Monoclinic RbAg3Fe4F12 from first principles

The starting structure is that of KNa3Mg4F12 (Pm), with Mg replaced by Fe, Na replaced by Ag, and K replaced by Rb.

VASP relaxed the atoms and the lattice in PBE+U, with PBE PAW potentials (F, Fe_pv, Rb_sv, Ag), a 520 eV cutoff, Gaussian smearing of 0.05 eV, U = 5.3 eV on Fe d and 4×3×4 k-points along the computed cell's own vectors. r2SCAN was run once at that geometry, with no U, from the same starting spins. The spins are collinear and spin–orbit coupling is left out, so no moment has an orbital part. An atom's moment is the part within a sphere round it, so the atoms' moments needn't add up to the cell's. In a test, such moments on V to Ni lay typically 0.2 to 0.4 μB from measured ordered moments. In a test, a search of spin orders like the one below ended with antiparallel spins for three in four known antiferromagnets, and with parallel ones for seven in eight ferromagnets.

Computing times, on virtual CPUs of a shared server
Method | k-points | Work | Runs | Total CPU time
PBE+U (VASP) | 4×3×4 | 1 cell of 20 atoms, relaxed | 8 | 32 h
r2SCAN (VASP) | 4×3×4 | 1 cell of 20 atoms, fixed geometry | 1 | 15 h
A total includes any relaxation, mostly from another method's geometry, and further runs for band edges, spin states, other properties or references, whose cells and meshes can differ.

The PBE+U formation energy is against the pure elements, each relaxed by the same method but with no U on Fe. It includes the fitted corrections of Wang et al. (2021) that the Materials Project uses: −0.462 eV for each F and −2.256 eV for each Fe. In a test on known compounds, such values lay typically 0.05 eV per atom from measured enthalpies, and over 0.18 in one case of ten. It doesn't show whether the crystal is stable against other compounds.

Net spin moment of the 20-atom cell: PBE+U gives 0.00 μB, r2SCAN gives 0.00 μB
Formation energy: PBE+U gives −2.211 eV/atom
Volume: PBE+U gives 14.09 Å³ per atom

In PBE+U the state given has antiparallel spins that cancel, and a gap at the computed k-points. Its spins started with sizes of 5 μB on Fe. The crystal was first relaxed from a start with parallel spins, and one other pattern of signs was then tried at that geometry. That lay 17 meV per atom of Fe below the first state, so it was relaxed in its turn and is the one given. The first had parallel spins, with a net moment of 16.00 μB for this cell. An order that wasn't tried may lie lower. The relaxation kept the symmetry of the atoms and their starting spins. Any distortions of under 0.02 Å were then averaged out.

The crystal is monoclinic (Pm). Its 20-atom cell in POSCAR format:
RbAg3Fe4F12
1.0
5.8014 0 0.031
0 8.3836 0
0.0099 0 5.793
F Fe Rb Ag
12 4 1 3
Direct
0.1969 0.2998 0.2114
0.2954 0.7623 0.7177
0.7921 0.8021 0.7778
0.7051 0.2331 0.2828
0.7921 0.1979 0.7778
0.7051 0.7669 0.2828
0.1969 0.7002 0.2114
0.2954 0.2377 0.7177
0.5652 0.5 0.9803
0.9778 0.5 0.5652
0.4302 0 0.0498
0.0561 0 0.434
0.0018 0.2451 0.4989
0.4984 0.755 0.0015
0.0018 0.7549 0.4989
0.4984 0.245 0.0015
0.4953 0.5 0.4922
0.9894 0.5 0.9857
0.5 0 0.5016
0.0066 0 0.011

Spin moments in μB, in the same order of atoms:
PBE+U: 0.01 0.01 −0.01 −0.01 0.01 0.01 −0.01 −0.01 0.00 0.00 0.00 0.00 3.77 3.77 −3.77 −3.77 0.00 0.00 0.00 0.00
r2SCAN: 0.02 0.02 −0.02 −0.02 0.02 0.02 −0.02 −0.02 0.00 0.00 0.00 0.00 3.68 3.68 −3.68 −3.68 0.00 0.00 0.00 0.00